Relaxed structures: Rh4Ni5

In Rh4Ni5, every Ni atom was replaced by Co, Ru or Pd. Each began in the structure of Rh4Ni5, and the atoms and the lattice relaxed within its symmetry.

Rh4Ni5 (I4/mmm), spin-polarized, relaxed in PBEsol (VASP):
{"group": "I4/mmm", "cell": {"a": 7.723, "c": 3.596}, "sites": [["Ni", "2a", 0, 0, 0], ["Ni", "8i", 0, 0.3373, 0], ["Rh", "8h", 0.1661, 0.1661, 0.5]]}

Rh4Co5 (I4/mmm), spin-polarized, relaxed in r2SCAN (VASP):
{"group": "I4/mmm", "cell": {"a": 7.922, "c": 3.598}, "sites": [["Co", "2a", 0, 0, 0], ["Co", "8i", 0, 0.34, 0], ["Rh", "8h", 0.1665, 0.1665, 0.5]]}

Rh4Co5 (I4/mmm), spin-polarized, relaxed in PBEsol (VASP):
{"group": "I4/mmm", "cell": {"a": 7.726, "c": 3.597}, "sites": [["Co", "2a", 0, 0, 0], ["Co", "8i", 0, 0.3417, 0], ["Rh", "8h", 0.1659, 0.1659, 0.5]]}

Rh4Ru5 (I4/mmm), relaxed in PBEsol (VASP):
{"group": "I4/mmm", "cell": {"a": 8.0, "c": 3.769}, "sites": [["Rh", "8h", 0.1664, 0.1664, 0.5], ["Ru", "2a", 0, 0, 0], ["Ru", "8i", 0, 0.337, 0]]}

Rh4Pd5 (I4/mmm), relaxed in PBEsol (VASP):
{"group": "I4/mmm", "cell": {"a": 8.135, "c": 3.825}, "sites": [["Pd", "2a", 0, 0, 0], ["Pd", "8i", 0, 0.3306, 0], ["Rh", "8h", 0.1659, 0.1659, 0.5]]}

Rh4Ru5 (I4/mmm), held on the lattice of Rh4Ni5, relaxed in r2SCAN (VASP):
{"group": "I4/mmm", "cell": {"a": 7.797, "c": 3.627}, "sites": [["Rh", "8h", 0.1665, 0.1665, 0.5], ["Ru", "2a", 0, 0, 0], ["Ru", "8i", 0, 0.3361, 0]]}

Rh4Ru5 (I4/mmm), held on the lattice of Rh4Ni5, relaxed in PBEsol (VASP):
{"group": "I4/mmm", "cell": {"a": 7.723, "c": 3.596}, "sites": [["Rh", "8h", 0.1665, 0.1665, 0.5], ["Ru", "2a", 0, 0, 0], ["Ru", "8i", 0, 0.3357, 0]]}
